Crystal record: Mg3ZnMo4O16 (C2)

This crystal was modelled from ZnMoO4 (P2/c) by replacing 75% of the Zn by Mg in an ordered pattern.

Structure relaxed by HSE06 in the program VASP. Relaxed separately: r2SCAN (VASP) and the machine-learned potential PET-OMAD-S.

Computing times, on virtual CPUs of a shared Intel Xeon server
Method | k-points | One run
HSE06 (VASP) | 2×2×2 | 9.7 min on 16 CPUs
r2SCAN (VASP) | 4×4×4 | 4.1 min on 8 CPUs
HLE17 (VASP) | 4×4×4 | 6.6 min on 6 CPUs
B3PW91 (VASP) | 2×2×2 | 5.5 min on 16 CPUs
PET-OMAD-S | n/a | under 1 s on 1 CPU
One run is the wall time to compute the 24-atom cell from scratch, at fixed geometry with those k-points, plus any analysis of its bands, orbitals and charges, which differs between methods. Semilocal runs correct the energies, forces and stresses of HSE06 (VASP) for a coarse k-mesh, and a single run's time leaves them out.

The HSE06 k-mesh is coarse, which can put its gap about 0.1 eV off.

data_Mg3ZnMo4O16
_symmetry_space_group_name_H-M 'C2'
_symmetry_Int_Tables_number 5
_cell_length_a 9.385
_cell_length_b 11.422
_cell_length_c 6.756
_cell_angle_alpha 90
_cell_angle_beta 133.82
_cell_angle_gamma 90
loop_
_atom_site_label
_atom_site_fract_x
_atom_site_fract_y
_atom_site_fract_z
O1 0.0526 0.0638 0.3505
O2 0.0518 0.5627 0.3494
O3 0.1974 0.6869 0.15
O4 0.2007 0.1886 0.1544
O5 0.2387 0.4289 0.191
O6 0.2381 0.9278 0.1917
O7 0.0125 0.8222 0.3091
O8 0.0105 0.3219 0.3079
Mg1 0 0.5358 0
Zn1 0 0.0299 0
Mg2 0.2487 0.2144 0.4992
Mo1 0.251 0.281 0.0011
Mo2 0 0.969 0.5
Mo3 0 0.469 0.5

Mg has 6 O at 2.04 to 2.21 Å; Zn has 6 O at 2.00 to 2.28 Å; Mo has 6 O at 1.76 to 2.17 Å.

At 0 K, PET-OMAD-S finds almost no stiffness against one strain.

Property | Method and value
Band gap (eV) | HSE06 gives 3.97, r2SCAN gives 2.80
Formation energy (eV/atom) | HSE06 gives −2.205, r2SCAN gives −2.412
Volume per atom (Å³) | HSE06 gives 10.89, r2SCAN gives 10.88, PET-OMAD-S gives 10.88
Harmonic-mean electron mass (m_e) | r2SCAN gives 1.639

In HSE06 the gap is nearly direct in this ordered cell; the conduction edge is mainly Mo d.